Relaxed structures: Fe2Si

In Fe2Si, one Si atom in 12 was replaced by Ge, Sn or Sb. All runs used one cell of 36 atoms, in which the atoms and the lattice relaxed.

Ge substituting for Si in Fe2Si (P-3m1), 1 in 12, spin-polarized, relaxed in PBEsol:
{"group": "P31m", "cell": {"a": 6.74, "c": 9.574}, "sites": [["Fe", "1a", 0, 0, 0.4064], ["Fe", "1a", 0, 0, 0.9135], ["Fe", "2b", "1/3", "2/3", 0.4111], ["Fe", "2b", "1/3", "2/3", 0.9125], ["Fe", "3c", 0, 0.3331, 0.0004], ["Fe", "3c", 0, 0.3335, 0.4992], ["Fe", "3c", 0, 0.3338, 0.2497], ["Fe", "3c", 0, 0.336, 0.7511], ["Fe", "3c", 0, 0.6627, 0.5875], ["Fe", "3c", 0, 0.6664, 0.0892], ["Ge", "1a", 0, 0, 0.6578], ["Si", "1a", 0, 0, 0.1597], ["Si", "2b", "1/3", "2/3", 0.1603], ["Si", "2b", "1/3", "2/3", 0.6604], ["Si", "3c", 0, 0.6653, 0.8414], ["Si", "3c", 0, 0.6661, 0.3394]]}

Ge substituting for Si in Fe2Si (P-3m1), 1 in 12, spin-polarized, relaxed in r2SCAN (doubtful):
{"group": "P31m", "cell": {"a": 6.782, "c": 9.681}, "sites": [["Fe", "1a", 0, 0, 0.088], ["Fe", "1a", 0, 0, 0.594], ["Fe", "2b", "1/3", "2/3", 0.0886], ["Fe", "2b", "1/3", "2/3", 0.5902], ["Fe", "3c", 0, 0.3335, 0.9098], ["Fe", "3c", 0, 0.337, 0.4113], ["Fe", "3c", 0, 0.6636, 0.249], ["Fe", "3c", 0, 0.6661, 0.7503], ["Fe", "3c", 0, 0.6661, 0.5011], ["Fe", "3c", 0, 0.667, 0.9993], ["Ge", "1a", 0, 0, 0.3435], ["Si", "1a", 0, 0, 0.8413], ["Si", "2b", "1/3", "2/3", 0.3412], ["Si", "2b", "1/3", "2/3", 0.841], ["Si", "3c", 0, 0.3337, 0.6594], ["Si", "3c", 0, 0.3351, 0.1569]]}

Sn substituting for Si in Fe2Si (P-3m1), 1 in 12, spin-polarized, relaxed in PBEsol:
{"group": "P31m", "cell": {"a": 6.777, "c": 9.639}, "sites": [["Fe", "1a", 0, 0, 0.0795], ["Fe", "1a", 0, 0, 0.6026], ["Fe", "2b", "1/3", "2/3", 0.0852], ["Fe", "2b", "1/3", "2/3", 0.5904], ["Fe", "3c", 0, 0.3334, 0.9098], ["Fe", "3c", 0, 0.3472, 0.4165], ["Fe", "3c", 0, 0.6548, 0.2458], ["Fe", "3c", 0, 0.6651, 0.751], ["Fe", "3c", 0, 0.6656, 0.9984], ["Fe", "3c", 0, 0.6677, 0.5031], ["Si", "1a", 0, 0, 0.8405], ["Si", "2b", "1/3", "2/3", 0.3396], ["Si", "2b", "1/3", "2/3", 0.8397], ["Si", "3c", 0, 0.334, 0.1555], ["Si", "3c", 0, 0.3349, 0.6618], ["Sn", "1a", 0, 0, 0.3419]]}

Sn substituting for Si in Fe2Si (P-3m1), 1 in 12, spin-polarized, relaxed in r2SCAN (doubtful):
{"group": "P31m", "cell": {"a": 6.828, "c": 9.767}, "sites": [["Fe", "1a", 0, 0, 0.0813], ["Fe", "1a", 0, 0, 0.6021], ["Fe", "2b", "1/3", "2/3", 0.0868], ["Fe", "2b", "1/3", "2/3", 0.592], ["Fe", "3c", 0, 0.3331, 0.5038], ["Fe", "3c", 0, 0.3343, 0.9979], ["Fe", "3c", 0, 0.3355, 0.7511], ["Fe", "3c", 0, 0.3457, 0.2463], ["Fe", "3c", 0, 0.6536, 0.4147], ["Fe", "3c", 0, 0.6668, 0.9087], ["Si", "1a", 0, 0, 0.8416], ["Si", "2b", "1/3", "2/3", 0.3428], ["Si", "2b", "1/3", "2/3", 0.8416], ["Si", "3c", 0, 0.6656, 0.6601], ["Si", "3c", 0, 0.666, 0.1528], ["Sn", "1a", 0, 0, 0.3423]]}

Sb substituting for Si in Fe2Si (P-3m1), 1 in 12, spin-polarized, relaxed in PBEsol:
{"group": "P31m", "cell": {"a": 6.776, "c": 9.647}, "sites": [["Fe", "1a", 0, 0, 0.0825], ["Fe", "1a", 0, 0, 0.6008], ["Fe", "2b", "1/3", "2/3", 0.0858], ["Fe", "2b", "1/3", "2/3", 0.5899], ["Fe", "3c", 0, 0.3338, 0.9983], ["Fe", "3c", 0, 0.3343, 0.504], ["Fe", "3c", 0, 0.3344, 0.751], ["Fe", "3c", 0, 0.342, 0.2467], ["Fe", "3c", 0, 0.6552, 0.4152], ["Fe", "3c", 0, 0.6665, 0.9099], ["Sb", "1a", 0, 0, 0.3422], ["Si", "1a", 0, 0, 0.841], ["Si", "2b", "1/3", "2/3", 0.3395], ["Si", "2b", "1/3", "2/3", 0.8397], ["Si", "3c", 0, 0.6636, 0.1543], ["Si", "3c", 0, 0.6651, 0.6619]]}

Sb substituting for Si in Fe2Si (P-3m1), 1 in 12, spin-polarized, relaxed in r2SCAN (doubtful):
{"group": "P31m", "cell": {"a": 6.824, "c": 9.758}, "sites": [["Fe", "1a", 0, 0, 0.0843], ["Fe", "1a", 0, 0, 0.6006], ["Fe", "2b", "1/3", "2/3", 0.0874], ["Fe", "2b", "1/3", "2/3", 0.5915], ["Fe", "3c", 0, 0.3338, 0.9981], ["Fe", "3c", 0, 0.3347, 0.504], ["Fe", "3c", 0, 0.3349, 0.7511], ["Fe", "3c", 0, 0.3426, 0.2471], ["Fe", "3c", 0, 0.6558, 0.4134], ["Fe", "3c", 0, 0.6667, 0.9088], ["Sb", "1a", 0, 0, 0.3426], ["Si", "1a", 0, 0, 0.842], ["Si", "2b", "1/3", "2/3", 0.3418], ["Si", "2b", "1/3", "2/3", 0.8415], ["Si", "3c", 0, 0.6636, 0.1524], ["Si", "3c", 0, 0.6654, 0.6605]]}
